Relaxed structures: Na2CaHfTe4

Hydrostatic pressure was applied to Na2CaHfTe4. The atoms and the lattice relaxed at each pressure.

Na2CaHfTe4 (P2/m), relaxed in LDA (SIESTA):
{"group": "P2/m", "cell": {"a": 7.411, "b": 4.187, "c": 7.65, "beta": 107.62}, "sites": [["Ca", "1f", 0, 0.5, 0.5], ["Hf", "1g", 0.5, 0, 0.5], ["Na", "1a", 0, 0, 0], ["Na", "1e", 0.5, 0.5, 0], ["Te", "2m", 0.2646, 0, 0.734], ["Te", "2n", 0.2755, 0.5, 0.2744]]}

Na2CaHfTe4 (P2/m), at 2 GPa, relaxed in HSE06 (our DFT code):
{"group": "P2/m", "cell": {"a": 7.487, "b": 4.237, "c": 7.663, "beta": 107.94}, "sites": [["Ca", "1f", 0, 0.5, 0.5], ["Hf", "1g", 0.5, 0, 0.5], ["Na", "1a", 0, 0, 0], ["Na", "1e", 0.5, 0.5, 0], ["Te", "2m", 0.2656, 0, 0.7346], ["Te", "2n", 0.2747, 0.5, 0.2725]]}

Na2CaHfTe4 (P2/m), at 2 GPa, relaxed in PBEsol (our DFT code):
{"group": "P2/m", "cell": {"a": 7.396, "b": 4.182, "c": 7.598, "beta": 107.84}, "sites": [["Ca", "1f", 0, 0.5, 0.5], ["Hf", "1g", 0.5, 0, 0.5], ["Na", "1a", 0, 0, 0], ["Na", "1e", 0.5, 0.5, 0], ["Te", "2m", 0.2643, 0, 0.7358], ["Te", "2n", 0.2737, 0.5, 0.2719]]}

Na2CaHfTe4 (P2/m), at 2 GPa, relaxed in r2SCAN (our DFT code):
{"group": "P2/m", "cell": {"a": 7.49, "b": 4.246, "c": 7.648, "beta": 108.07}, "sites": [["Ca", "1f", 0, 0.5, 0.5], ["Hf", "1g", 0.5, 0, 0.5], ["Na", "1a", 0, 0, 0], ["Na", "1e", 0.5, 0.5, 0], ["Te", "2m", 0.2652, 0, 0.7352], ["Te", "2n", 0.274, 0.5, 0.2718]]}

Na2CaHfTe4 (P2/m), at 4 GPa, relaxed in HSE06 (our DFT code):
{"group": "P2/m", "cell": {"a": 7.387, "b": 4.185, "c": 7.514, "beta": 108.08}, "sites": [["Ca", "1f", 0, 0.5, 0.5], ["Hf", "1g", 0.5, 0, 0.5], ["Na", "1a", 0, 0, 0], ["Na", "1e", 0.5, 0.5, 0], ["Te", "2m", 0.265, 0, 0.7388], ["Te", "2n", 0.2717, 0.5, 0.2678]]}

Na2CaHfTe4 (P2/m), at 4 GPa, relaxed in PBEsol (our DFT code):
{"group": "P2/m", "cell": {"a": 7.302, "b": 4.123, "c": 7.459, "beta": 107.9}, "sites": [["Ca", "1f", 0, 0.5, 0.5], ["Hf", "1g", 0.5, 0, 0.5], ["Na", "1a", 0, 0, 0], ["Na", "1e", 0.5, 0.5, 0], ["Te", "2m", 0.2637, 0, 0.7399], ["Te", "2n", 0.2706, 0.5, 0.2673]]}

Na2CaHfTe4 (P2/m), at 4 GPa, relaxed in r2SCAN (our DFT code):
{"group": "P2/m", "cell": {"a": 7.392, "b": 4.195, "c": 7.505, "beta": 108.2}, "sites": [["Ca", "1f", 0, 0.5, 0.5], ["Hf", "1g", 0.5, 0, 0.5], ["Na", "1a", 0, 0, 0], ["Na", "1e", 0.5, 0.5, 0], ["Te", "2m", 0.2646, 0, 0.7391], ["Te", "2n", 0.2711, 0.5, 0.2674]]}

Na2CaHfTe4 (P2/m), at 6 GPa, relaxed in HSE06 (our DFT code):
{"group": "P2/m", "cell": {"a": 7.304, "b": 4.14, "c": 7.394, "beta": 108.19}, "sites": [["Ca", "1f", 0, 0.5, 0.5], ["Hf", "1g", 0.5, 0, 0.5], ["Na", "1a", 0, 0, 0], ["Na", "1e", 0.5, 0.5, 0], ["Te", "2m", 0.2645, 0, 0.7421], ["Te", "2n", 0.2692, 0.5, 0.2641]]}

Na2CaHfTe4 (P2/m), at 6 GPa, relaxed in PBEsol (our DFT code):
{"group": "P2/m", "cell": {"a": 7.228, "b": 4.063, "c": 7.356, "beta": 107.84}, "sites": [["Ca", "1f", 0, 0.5, 0.5], ["Hf", "1g", 0.5, 0, 0.5], ["Na", "1a", 0, 0, 0], ["Na", "1e", 0.5, 0.5, 0], ["Te", "2m", 0.263, 0, 0.7431], ["Te", "2n", 0.268, 0.5, 0.2637]]}

Na2CaHfTe4 (P2/m), at 6 GPa, relaxed in r2SCAN (our DFT code):
{"group": "P2/m", "cell": {"a": 7.31, "b": 4.151, "c": 7.39, "beta": 108.31}, "sites": [["Ca", "1f", 0, 0.5, 0.5], ["Hf", "1g", 0.5, 0, 0.5], ["Na", "1a", 0, 0, 0], ["Na", "1e", 0.5, 0.5, 0], ["Te", "2m", 0.2641, 0, 0.7422], ["Te", "2n", 0.2687, 0.5, 0.2639]]}

Na2CaHfTe4 (P2/m), at 8 GPa, relaxed in HSE06 (our DFT code):
{"group": "P2/m", "cell": {"a": 7.232, "b": 4.102, "c": 7.295, "beta": 108.29}, "sites": [["Ca", "1f", 0, 0.5, 0.5], ["Hf", "1g", 0.5, 0, 0.5], ["Na", "1a", 0, 0, 0], ["Na", "1e", 0.5, 0.5, 0], ["Te", "2m", 0.264, 0, 0.7447], ["Te", "2n", 0.2671, 0.5, 0.2611]]}

Na2CaHfTe4 (P2/m), at 8 GPa, relaxed in PBEsol (our DFT code):
{"group": "P2/m", "cell": {"a": 7.156, "b": 4.024, "c": 7.263, "beta": 107.92}, "sites": [["Ca", "1f", 0, 0.5, 0.5], ["Hf", "1g", 0.5, 0, 0.5], ["Na", "1a", 0, 0, 0], ["Na", "1e", 0.5, 0.5, 0], ["Te", "2m", 0.2626, 0, 0.7456], ["Te", "2n", 0.2659, 0.5, 0.2607]]}

Na2CaHfTe4 (P2/m), at 8 GPa, relaxed in r2SCAN (our DFT code):
{"group": "P2/m", "cell": {"a": 7.238, "b": 4.113, "c": 7.294, "beta": 108.4}, "sites": [["Ca", "1f", 0, 0.5, 0.5], ["Hf", "1g", 0.5, 0, 0.5], ["Na", "1a", 0, 0, 0], ["Na", "1e", 0.5, 0.5, 0], ["Te", "2m", 0.2637, 0, 0.7447], ["Te", "2n", 0.2667, 0.5, 0.261]]}

Na2CaHfTe4 (P2/m), at 8 GPa, relaxed in rev-vdW-DF2 (VASP):
{"group": "P2/m", "cell": {"a": 7.199, "b": 4.06, "c": 7.281, "beta": 108.09}, "sites": [["Ca", "1f", 0, 0.5, 0.5], ["Hf", "1g", 0.5, 0, 0.5], ["Na", "1a", 0, 0, 0], ["Na", "1e", 0.5, 0.5, 0], ["Te", "2m", 0.2627, 0, 0.7463], ["Te", "2n", 0.2653, 0.5, 0.2596]]}

Na2CaHfTe4 (P2/m), at 8 GPa, relaxed in LDA (SIESTA):
{"group": "P2/m", "cell": {"a": 7.087, "b": 4.001, "c": 7.193, "beta": 108.05}, "sites": [["Ca", "1f", 0, 0.5, 0.5], ["Hf", "1g", 0.5, 0, 0.5], ["Na", "1a", 0, 0, 0], ["Na", "1e", 0.5, 0.5, 0], ["Te", "2m", 0.2626, 0, 0.7472], ["Te", "2n", 0.2646, 0.5, 0.259]]}
